Relaxed structures: Zn7S5SeTe

One point defect at a time was put into Zn7S5SeTe: Se-on-S antisite (site 1 of 5); Zn vacancy (site 6 of 7); S interstitial. The perfect cell has 42 atoms. Its lattice was held, and the atoms relaxed.

A neutral Se-on-S antisite (site 1 of 5) in Zn7S5SeTe (R3m), 42-atom cell, relaxed in r2SCAN:
42
Lattice="0 -6.7738 0 5.8663 -3.3869 0 -1.9554 1.129 22.4363" pbc="T T T"
Se 3.911 -6.774 2.225
S 1.955 -3.387 2.207
S 0 0 2.207
Zn 1.885 -5.604 2.98
Zn 3.911 -2.339 2.979
Zn 0.07 -2.217 2.979
Te 1.952 -5.643 5.604
Te 0.004 -2.256 5.604
Te 3.911 -2.262 5.604
Zn 0.001 -4.516 6.754
Zn 3.911 -4.515 6.754
Zn 1.955 -1.13 6.754
S 1.957 -7.902 9.064
S -0.002 -4.515 9.064
S 3.911 -4.518 9.064
Zn 1.955 -5.644 9.785
Zn 0.001 -2.257 9.786
Zn 3.911 -2.259 9.786
S 1.955 -5.645 12.124
S 0 -2.258 12.125
S 3.911 -2.258 12.125
Zn 1.956 -7.902 12.85
Zn 0.001 -4.516 12.85
Zn 3.91 -4.516 12.85
S 1.956 -7.901 15.189
S 0.001 -4.517 15.189
S 3.909 -4.517 15.189
Zn 1.955 -5.645 15.909
Zn 0 -2.258 15.899
Zn 3.911 -2.258 15.899
Se 0 -2.258 18.346
Se 3.911 -2.258 18.346
Se 1.955 -5.645 18.36
Zn 3.917 -6.777 19.229
Zn 1.955 -3.38 19.229
Zn -0.006 -0.004 19.229
S 3.921 -6.78 21.56
S 1.955 -3.374 21.56
S -0.011 -0.006 21.56
Zn 1.955 -5.645 22.23
Zn 0 -2.258 22.298
Zn 3.911 -2.258 22.298

A neutral Se-on-S antisite (site 1 of 5) in Zn7S5SeTe (R3m), 42-atom cell, relaxed in PBEsol:
42
Lattice="0 -6.7279 0 5.8265 -3.3639 0 -1.9422 1.1213 22.3003" pbc="T T T"
Se 3.884 -6.728 2.214
S 1.942 -3.364 2.193
S 0 0 2.193
Zn 1.87 -5.565 2.96
Zn 3.884 -2.326 2.96
Zn 0.072 -2.201 2.96
Te 1.939 -5.605 5.565
Te 0.004 -2.241 5.565
Te 3.885 -2.247 5.565
Zn 0.001 -4.486 6.718
Zn 3.885 -4.484 6.718
Zn 1.942 -1.122 6.718
S 1.944 -7.849 9.012
S -0.001 -4.484 9.012
S 3.885 -4.487 9.012
Zn 1.942 -5.606 9.725
Zn 0.001 -2.242 9.727
Zn 3.885 -2.244 9.727
S 1.942 -5.607 12.051
S 0.001 -2.243 12.053
S 3.885 -2.243 12.053
Zn 1.943 -7.848 12.771
Zn 0.001 -4.486 12.771
Zn 3.884 -4.486 12.771
S 1.942 -7.847 15.097
S 0.002 -4.486 15.097
S 3.883 -4.486 15.097
Zn 1.942 -5.607 15.81
Zn 0 -2.243 15.798
Zn 3.884 -2.243 15.798
Se 1.942 -5.606 18.247
Se 0 -2.242 18.231
Se 3.884 -2.242 18.231
Zn 3.89 -6.731 19.115
Zn 1.942 -3.356 19.115
Zn -0.007 -0.003 19.115
S 3.894 -6.734 21.432
S 1.941 -3.351 21.432
S -0.011 -0.006 21.432
Zn 1.941 -5.606 22.094
Zn -0.001 -2.242 22.163
Zn 3.884 -2.242 22.163

A neutral Zn vacancy (site 6 of 7) in Zn7S5SeTe (R3m), 42-atom cell, spin-polarized, relaxed in r2SCAN:
41
Lattice="0 -6.7738 0 5.8663 -3.3869 0 -1.9554 1.129 22.4363" pbc="T T T"
S 3.911 -6.773 2.191
S 1.955 -3.387 2.191
S 0.001 0 2.199
Zn 1.957 -5.644 2.859
Zn 0 -2.259 2.859
Zn 3.91 -2.257 2.855
Te 1.956 -5.645 5.556
Te 0 -2.258 5.556
Te 3.91 -2.258 5.55
Zn -0.003 -4.517 6.8
Zn 3.911 -4.513 6.8
Zn 1.958 -1.13 6.8
S -0.004 -4.518 9.065
S 3.911 -4.511 9.065
S 1.959 -1.131 9.065
Zn 1.955 -5.645 9.854
Zn 0 -2.258 9.854
Zn 3.91 -2.258 9.886
S 1.955 -5.645 12.136
S 0 -2.258 12.136
S 3.911 -2.258 12.172
Zn 0.01 -4.51 12.964
Zn 3.911 -4.528 12.964
Zn 1.945 -1.123 12.964
S 3.911 -4.57 15.235
S 0.047 -4.489 15.235
S 1.909 -1.102 15.235
Zn 1.956 -5.645 15.851
Zn 0 -2.258 15.851
Se 3.911 -2.258 18.195
Se 1.956 -5.645 18.38
Se 0 -2.258 18.38
Zn 3.911 -6.86 19.196
Zn 2.031 -3.344 19.196
Zn -0.075 0.043 19.195
S 3.911 -6.777 21.581
S 1.958 -3.385 21.581
S -0.003 0.002 21.58
Zn 1.955 -5.645 22.231
Zn 0 -2.258 22.231
Zn 3.911 -2.258 22.242

A neutral Zn vacancy (site 6 of 7) in Zn7S5SeTe (R3m), 42-atom cell, spin-polarized, relaxed in PBEsol:
41
Lattice="0 -6.7279 0 5.8265 -3.3639 0 -1.9422 1.1213 22.3003" pbc="T T T"
S 3.884 -6.727 2.169
S 1.942 -3.364 2.169
S 0 0 2.184
Zn 1.945 -5.605 2.839
Zn 0 -2.246 2.839
Zn 3.882 -2.241 2.837
Te 1.943 -5.606 5.515
Te 0 -2.243 5.515
Te 3.884 -2.242 5.511
Zn -0.002 -4.487 6.767
Zn 3.884 -4.483 6.767
Zn 1.944 -1.122 6.767
S -0.004 -4.487 9.021
S 3.884 -4.481 9.021
S 1.945 -1.123 9.021
Zn 1.942 -5.606 9.804
Zn -0.001 -2.242 9.804
Zn 3.884 -2.242 9.83
S 1.942 -5.606 12.079
S 0 -2.243 12.079
S 3.884 -2.243 12.106
Zn 0.009 -4.48 12.897
Zn 3.884 -4.495 12.897
Zn 1.933 -1.116 12.897
S 0.019 -4.475 15.161
S 3.885 -4.507 15.161
S 1.924 -1.111 15.161
Zn 1.942 -5.607 15.743
Zn 0 -2.243 15.743
Se 3.885 -2.243 18.029
Se 1.943 -5.607 18.259
Se 0 -2.243 18.259
Zn 3.885 -6.824 19.072
Zn 2.026 -3.316 19.072
Zn -0.083 0.048 19.072
S 3.884 -6.735 21.439
S 1.948 -3.36 21.439
S -0.006 0.003 21.439
Zn 1.942 -5.606 22.088
Zn 0 -2.243 22.088
Zn 3.884 -2.243 22.111

A neutral S interstitial in Zn7S5SeTe (R3m), 42-atom cell, relaxed in r2SCAN:
43
Lattice="0 -6.7738 0 5.8663 -3.3869 0 -1.9554 1.129 22.4363" pbc="T T T"
S 3.749 -7.089 2.028
S 0 -6.593 1.993
S 2.119 -3.702 2.027
Zn 0.001 -3.241 2.68
Zn 2.022 -5.847 2.958
Zn 3.845 -2.46 2.958
Te 0 -1.321 4.251
Te 3.847 -8.839 5.658
Te 2.019 -5.452 5.658
S 0 -2.12 6.611
Zn 0 -4.391 6.832
Zn 1.944 -7.696 6.959
Zn 3.922 -4.309 6.958
S 0 -4.446 9.176
S 1.993 -7.765 9.264
S 3.873 -4.378 9.263
Zn 3.926 -8.911 9.942
Zn 1.94 -5.523 9.942
Zn -0.001 -2.161 9.855
S -0.001 -2.205 12.195
S 3.916 -8.97 12.255
S 1.95 -5.582 12.255
Zn 1.945 -7.852 12.908
Zn 3.921 -4.465 12.912
Zn -0.001 -4.449 12.925
S -0.001 -4.511 15.243
S 3.915 -4.518 15.236
S 1.952 -1.13 15.231
Zn 1.955 -5.647 15.895
Zn 0.002 -2.257 15.908
Zn 3.909 -2.259 15.899
Se 1.946 -5.713 18.324
Se 0.01 -2.325 18.332
Se 3.91 -2.314 18.328
Zn 3.91 -6.826 19.157
Zn 1.968 -3.463 19.167
Zn -0.011 -0.073 19.167
S 3.91 -6.867 21.468
S 1.983 -3.534 21.481
S -0.027 -0.146 21.481
Zn 1.921 -5.801 22.142
Zn 0.035 -2.413 22.141
Zn 3.911 -2.358 22.152

A neutral S interstitial in Zn7S5SeTe (R3m), 42-atom cell, relaxed in PBEsol:
43
Lattice="0 -6.7279 0 5.8265 -3.3639 0 -1.9422 1.1213 22.3003" pbc="T T T"
S 3.725 -7.043 2.022
S 0.002 -6.549 1.98
S 2.104 -3.678 2.02
Zn 0.002 -3.211 2.69
Zn 2.008 -5.811 2.942
Zn 3.821 -2.449 2.943
Te -0.001 -1.277 4.238
Te 3.811 -8.774 5.609
Te 2.013 -5.41 5.608
S -0.001 -2.096 6.59
Zn -0.001 -4.36 6.773
Zn 1.93 -7.63 6.921
Zn 3.893 -4.266 6.92
S -0.001 -4.411 9.107
S 1.98 -7.704 9.211
S 3.844 -4.34 9.211
Zn -0.001 -2.142 9.78
Zn 3.902 -8.841 9.88
Zn 1.922 -5.476 9.881
S -0.001 -2.188 12.111
S 3.89 -8.905 12.181
S 1.936 -5.54 12.182
Zn 1.93 -7.797 12.823
Zn -0.001 -4.413 12.844
Zn 3.896 -4.433 12.828
S -0.001 -4.482 15.15
S 3.889 -4.49 15.141
S 1.939 -1.126 15.135
Zn 1.942 -5.612 15.793
Zn 0.003 -2.244 15.808
Zn 3.882 -2.247 15.797
Se 1.933 -5.683 18.209
Se 0.011 -2.317 18.22
Se 3.884 -2.306 18.215
Zn 3.883 -6.788 19.047
Zn 1.955 -3.449 19.055
Zn -0.01 -0.08 19.055
S 3.884 -6.836 21.345
S 1.968 -3.523 21.356
S -0.024 -0.157 21.356
Zn 1.912 -5.772 22.015
Zn 0.032 -2.408 22.012
Zn 3.885 -2.36 22.014
